Relaxed structures: SiC

In SiC, one Si atom in 24 (site 3 of 3) was replaced by Fe or Se. All runs used one cell of 48 atoms, in which the atoms and the lattice relaxed.

Fe substituting for Si (site 3 of 3) in SiC (P63mc), 1 in 24, relaxed in r2SCAN (our DFT code):
{"group": "P3m1", "cell": {"a": 6.161, "c": 15.115}, "sites": [["C", "1a", 0, 0, 0.293], ["C", "1a", 0, 0, 0.9581], ["C", "1b", "1/3", "2/3", 0.1257], ["C", "1b", "1/3", "2/3", 0.6256], ["C", "1c", "2/3", "1/3", 0.4584], ["C", "1c", "2/3", "1/3", 0.7919], ["C", "3d", 0.0003, 0.5001, 0.9583], ["C", "3d", 0.0003, 0.5002, 0.2924], ["C", "3d", 0.1666, 0.3333, 0.4586], ["C", "3d", 0.1667, 0.3335, 0.7918], ["C", "3d", 0.3334, 0.1667, 0.6256], ["C", "3d", 0.336, 0.168, 0.1253], ["Fe", "1a", 0, 0, 0.1667], ["Si", "1a", 0, 0, 0.8331], ["Si", "1b", "1/3", "2/3", 0.0004], ["Si", "1b", "1/3", "2/3", 0.5003], ["Si", "1c", "2/3", "1/3", 0.3335], ["Si", "1c", "2/3", "1/3", 0.6669], ["Si", "3d", 0.0001, 0.5, 0.8333], ["Si", "3d", 0.0025, 0.5012, 0.168], ["Si", "3d", 0.1667, 0.3334, 0.6669], ["Si", "3d", 0.1669, 0.3337, 0.3334], ["Si", "3d", 0.3332, 0.1666, 0], ["Si", "3d", 0.3333, 0.1667, 0.5002]]}

Fe substituting for Si (site 3 of 3) in SiC (P63mc), 1 in 24, relaxed in PBEsol (our DFT code):
{"group": "P3m1", "cell": {"a": 6.159, "c": 15.11}, "sites": [["C", "1a", 0, 0, 0.2922], ["C", "1a", 0, 0, 0.9578], ["C", "1b", "1/3", "2/3", 0.1257], ["C", "1b", "1/3", "2/3", 0.6254], ["C", "1c", "2/3", "1/3", 0.4584], ["C", "1c", "2/3", "1/3", 0.792], ["C", "3d", 0.0002, 0.5001, 0.9585], ["C", "3d", 0.0002, 0.5001, 0.2925], ["C", "3d", 0.1666, 0.3331, 0.4586], ["C", "3d", 0.1668, 0.3336, 0.7918], ["C", "3d", 0.3333, 0.1667, 0.6256], ["C", "3d", 0.3336, 0.1668, 0.1256], ["Fe", "1a", 0, 0, 0.167], ["Si", "1a", 0, 0, 0.8329], ["Si", "1b", "1/3", "2/3", 0.0005], ["Si", "1b", "1/3", "2/3", 0.5001], ["Si", "1c", "2/3", "1/3", 0.3335], ["Si", "1c", "2/3", "1/3", 0.6669], ["Si", "3d", 0.0001, 0.5, 0.8334], ["Si", "3d", 0.0029, 0.5014, 0.1681], ["Si", "3d", 0.1667, 0.3335, 0.6668], ["Si", "3d", 0.1669, 0.3337, 0.3332], ["Si", "3d", 0.3327, 0.1663, 0.0001], ["Si", "3d", 0.3333, 0.1667, 0.5002]]}

Fe substituting for Si (site 3 of 3) in SiC (P63mc), 1 in 24, relaxed in r2SCAN+rVV10 (our DFT code):
{"group": "P3m1", "cell": {"a": 6.154, "c": 15.101}, "sites": [["C", "1a", 0, 0, 0.2929], ["C", "1a", 0, 0, 0.9581], ["C", "1b", "1/3", "2/3", 0.1257], ["C", "1b", "1/3", "2/3", 0.6255], ["C", "1c", "2/3", "1/3", 0.4584], ["C", "1c", "2/3", "1/3", 0.7919], ["C", "3d", 0.0003, 0.5001, 0.9583], ["C", "3d", 0.0003, 0.5001, 0.2924], ["C", "3d", 0.1666, 0.3333, 0.4586], ["C", "3d", 0.1667, 0.3335, 0.7918], ["C", "3d", 0.3334, 0.1667, 0.6256], ["C", "3d", 0.3358, 0.1679, 0.1253], ["Fe", "1a", 0, 0, 0.1668], ["Si", "1a", 0, 0, 0.8331], ["Si", "1b", "1/3", "2/3", 0.0004], ["Si", "1b", "1/3", "2/3", 0.5003], ["Si", "1c", "2/3", "1/3", 0.3335], ["Si", "1c", "2/3", "1/3", 0.667], ["Si", "3d", 0.0001, 0.5, 0.8333], ["Si", "3d", 0.0025, 0.5012, 0.168], ["Si", "3d", 0.1667, 0.3334, 0.6669], ["Si", "3d", 0.1669, 0.3337, 0.3334], ["Si", "3d", 0.3331, 0.1666, 0], ["Si", "3d", 0.3333, 0.1667, 0.5002]]}

Fe substituting for Si (site 3 of 3) in SiC (P63mc), 1 in 24, relaxed in HSE06 (VASP):
{"group": "P3m1", "cell": {"a": 6.147, "c": 15.08}, "sites": [["C", "1a", 0, 0, 0.2929], ["C", "1a", 0, 0, 0.9581], ["C", "1b", "1/3", "2/3", 0.1257], ["C", "1b", "1/3", "2/3", 0.6256], ["C", "1c", "2/3", "1/3", 0.4585], ["C", "1c", "2/3", "1/3", 0.7919], ["C", "3d", 0.0003, 0.5001, 0.9583], ["C", "3d", 0.0003, 0.5002, 0.2925], ["C", "3d", 0.1666, 0.3333, 0.4586], ["C", "3d", 0.1667, 0.3334, 0.7918], ["C", "3d", 0.3334, 0.1667, 0.6256], ["C", "3d", 0.336, 0.168, 0.1253], ["Fe", "1a", 0, 0, 0.1667], ["Si", "1a", 0, 0, 0.8331], ["Si", "1b", "1/3", "2/3", 0.0004], ["Si", "1b", "1/3", "2/3", 0.5003], ["Si", "1c", "2/3", "1/3", 0.3336], ["Si", "1c", "2/3", "1/3", 0.6669], ["Si", "3d", 0.0001, 0.5, 0.8333], ["Si", "3d", 0.0024, 0.5012, 0.1679], ["Si", "3d", 0.1667, 0.3333, 0.6668], ["Si", "3d", 0.1669, 0.3338, 0.3334], ["Si", "3d", 0.3332, 0.1666, 0], ["Si", "3d", 0.3333, 0.1667, 0.5003]]}

Se substituting for Si (site 3 of 3) in SiC (P63mc), 1 in 24, relaxed in r2SCAN (our DFT code):
{"group": "P3m1", "cell": {"a": 6.189, "c": 15.173}, "sites": [["C", "1a", 0, 0, 0.3024], ["C", "1a", 0, 0, 0.9599], ["C", "1b", "1/3", "2/3", 0.1245], ["C", "1b", "1/3", "2/3", 0.6267], ["C", "1c", "2/3", "1/3", 0.4586], ["C", "1c", "2/3", "1/3", 0.7913], ["C", "3d", 0.0001, 0.5001, 0.2923], ["C", "3d", 0.0014, 0.5007, 0.9563], ["C", "3d", 0.1662, 0.3324, 0.7915], ["C", "3d", 0.1674, 0.3348, 0.4599], ["C", "3d", 0.3335, 0.1667, 0.6256], ["C", "3d", 0.3641, 0.182, 0.1218], ["Se", "1a", 0, 0, 0.1711], ["Si", "1a", 0, 0, 0.8335], ["Si", "1b", "1/3", "2/3", 0.5022], ["Si", "1b", "1/3", "2/3", 0.9984], ["Si", "1c", "2/3", "1/3", 0.334], ["Si", "1c", "2/3", "1/3", 0.6668], ["Si", "3d", 0.0007, 0.5004, 0.832], ["Si", "3d", 0.0023, 0.5011, 0.1677], ["Si", "3d", 0.1663, 0.3326, 0.667], ["Si", "3d", 0.1695, 0.339, 0.3361], ["Si", "3d", 0.3338, 0.1669, 0.5007], ["Si", "3d", 0.3386, 0.1693, 0.9978]]}

Se substituting for Si (site 3 of 3) in SiC (P63mc), 1 in 24, relaxed in PBEsol (our DFT code):
{"group": "P3m1", "cell": {"a": 6.189, "c": 15.148}, "sites": [["C", "1a", 0, 0, 0.3001], ["C", "1a", 0, 0, 0.9602], ["C", "1b", "1/3", "2/3", 0.1247], ["C", "1b", "1/3", "2/3", 0.6265], ["C", "1c", "2/3", "1/3", 0.4586], ["C", "1c", "2/3", "1/3", 0.7915], ["C", "3d", 0.0014, 0.5007, 0.9567], ["C", "3d", 0.1662, 0.3324, 0.7917], ["C", "3d", 0.1671, 0.3342, 0.4596], ["C", "3d", 0.3334, 0.1667, 0.6256], ["C", "3d", 0.3608, 0.1804, 0.1225], ["C", "3d", 0.5, 0, 0.2924], ["Se", "1a", 0, 0, 0.169], ["Si", "1a", 0, 0, 0.8336], ["Si", "1b", "1/3", "2/3", 0.5018], ["Si", "1b", "1/3", "2/3", 0.9986], ["Si", "1c", "2/3", "1/3", 0.3342], ["Si", "1c", "2/3", "1/3", 0.6669], ["Si", "3d", 0.0004, 0.5002, 0.832], ["Si", "3d", 0.0031, 0.5015, 0.1681], ["Si", "3d", 0.1664, 0.3328, 0.6671], ["Si", "3d", 0.1693, 0.3387, 0.3357], ["Si", "3d", 0.3337, 0.1669, 0.5007], ["Si", "3d", 0.338, 0.169, 0.9977]]}

Se substituting for Si (site 3 of 3) in SiC (P63mc), 1 in 24, relaxed in r2SCAN+rVV10 (our DFT code):
{"group": "P3m1", "cell": {"a": 6.183, "c": 15.157}, "sites": [["C", "1a", 0, 0, 0.3022], ["C", "1a", 0, 0, 0.9599], ["C", "1b", "1/3", "2/3", 0.1245], ["C", "1b", "1/3", "2/3", 0.6267], ["C", "1c", "2/3", "1/3", 0.4585], ["C", "1c", "2/3", "1/3", 0.7913], ["C", "3d", 0.0001, 0.5, 0.2923], ["C", "3d", 0.0014, 0.5007, 0.9563], ["C", "3d", 0.1662, 0.3324, 0.7915], ["C", "3d", 0.1674, 0.3347, 0.4599], ["C", "3d", 0.3335, 0.1667, 0.6256], ["C", "3d", 0.3637, 0.1819, 0.1219], ["Se", "1a", 0, 0, 0.171], ["Si", "1a", 0, 0, 0.8335], ["Si", "1b", "1/3", "2/3", 0.5022], ["Si", "1b", "1/3", "2/3", 0.9984], ["Si", "1c", "2/3", "1/3", 0.334], ["Si", "1c", "2/3", "1/3", 0.6668], ["Si", "3d", 0.0007, 0.5004, 0.832], ["Si", "3d", 0.0024, 0.5012, 0.1677], ["Si", "3d", 0.1663, 0.3326, 0.667], ["Si", "3d", 0.1695, 0.339, 0.336], ["Si", "3d", 0.3338, 0.1669, 0.5007], ["Si", "3d", 0.3385, 0.1693, 0.9979]]}

Se substituting for Si (site 3 of 3) in SiC (P63mc), 1 in 24, relaxed in HSE06 (VASP):
{"group": "P3m1", "cell": {"a": 6.179, "c": 15.13}, "sites": [["C", "1a", 0, 0, 0.3019], ["C", "1a", 0, 0, 0.9602], ["C", "1b", "1/3", "2/3", 0.1246], ["C", "1b", "1/3", "2/3", 0.6267], ["C", "1c", "2/3", "1/3", 0.4585], ["C", "1c", "2/3", "1/3", 0.7914], ["C", "3d", 0.0002, 0.5001, 0.2923], ["C", "3d", 0.0015, 0.5008, 0.9564], ["C", "3d", 0.1662, 0.3324, 0.7915], ["C", "3d", 0.1674, 0.3347, 0.4599], ["C", "3d", 0.3335, 0.1668, 0.6256], ["C", "3d", 0.3647, 0.1823, 0.1219], ["Se", "1a", 0, 0, 0.1701], ["Si", "1a", 0, 0, 0.8337], ["Si", "1b", "1/3", "2/3", 0.5022], ["Si", "1b", "1/3", "2/3", 0.9985], ["Si", "1c", "2/3", "1/3", 0.3337], ["Si", "1c", "2/3", "1/3", 0.6668], ["Si", "3d", 0.0009, 0.5004, 0.8322], ["Si", "3d", 0.0017, 0.5008, 0.1674], ["Si", "3d", 0.1663, 0.3326, 0.667], ["Si", "3d", 0.1694, 0.3388, 0.3359], ["Si", "3d", 0.3335, 0.1668, 0.5007], ["Si", "3d", 0.3391, 0.1695, 0.9982]]}
